Crystal record: Pb4MgS4Se (Cm)

Pb4MgS4Se was derived from Pb4CdS4Se (Cm; itself made from PbS by substitution) by replacing Cd by Mg.

VASP relaxed the cell in PBEsol, with PBE PAW potentials (Mg, S, Se, Pb_d), a 450 eV cutoff, Gaussian smearing of 0.02 eV. That geometry also served for the hybrid HSE06@PBE (GPAW). A copy was also relaxed with the machine-learned potential PET-OMat-S.

Computing times, on virtual CPUs of a shared server
Method | k-points | One run
PBEsol (VASP) | 6×6×6 | not given
GLLB-SC (GPAW) | 6×6×6 | 4.6 min on 8 CPUs
HSE06@PBE (GPAW) | 3×3×3 | 9.5 min on 4 CPUs
PET-OMat-S | n/a | under 1 s on 1 CPU
One run is the wall time to compute the 10-atom cell from scratch, at fixed geometry with those k-points, plus any analysis of its bands, orbitals and charges, which differs between methods.

Spin-orbit coupling is left out of the properties listed below, though the crystal holds Pb. The formation energy's elemental references include the S8 molecule.

Band gap (eV): PBEsol gives 0.45, HSE06@PBE gives 0.94
Formation energy (eV/atom): PBEsol gives −0.692, PET-OMat-S gives −0.682
Volume per atom (Å³): PBEsol gives 24.62, PET-OMat-S gives 25.85
Bulk modulus (GPa): PET-OMat-S gives 48

In PBEsol the gap is indirect; the valence edge is mainly S p, Pb s and Se p; the conduction edge is mainly Pb p and S s. GLLB-SC in the program GPAW disagrees on the band gap, giving 1.28 eV.

At 0 K, PET-OMat-S finds no imaginary vibration in a supercell of 80 atoms.

{"space_group": "Cm (No. 8)", "abc_angstrom": [13.678, 4.104, 10.109], "angles": [90, 119.8, 90], "sites": [["S", "2a", 0.6143, 0, 0.8906], ["S", "2a", 0.2014, 0, 0.2975], ["S", "2a", 0.7827, 0, 0.7107], ["S", "2a", 0.3898, 0, 0.0737], ["Se", "2a", 0.0099, 0, 0.5244], ["Mg", "2a", 0.204, 0, 0.808], ["Pb", "2a", 0.9995, 0, 0.992], ["Pb", "2a", 0.6031, 0, 0.4019], ["Pb", "2a", 0.7993, 0, 0.1911], ["Pb", "2a", 0.396, 0, 0.6101]]}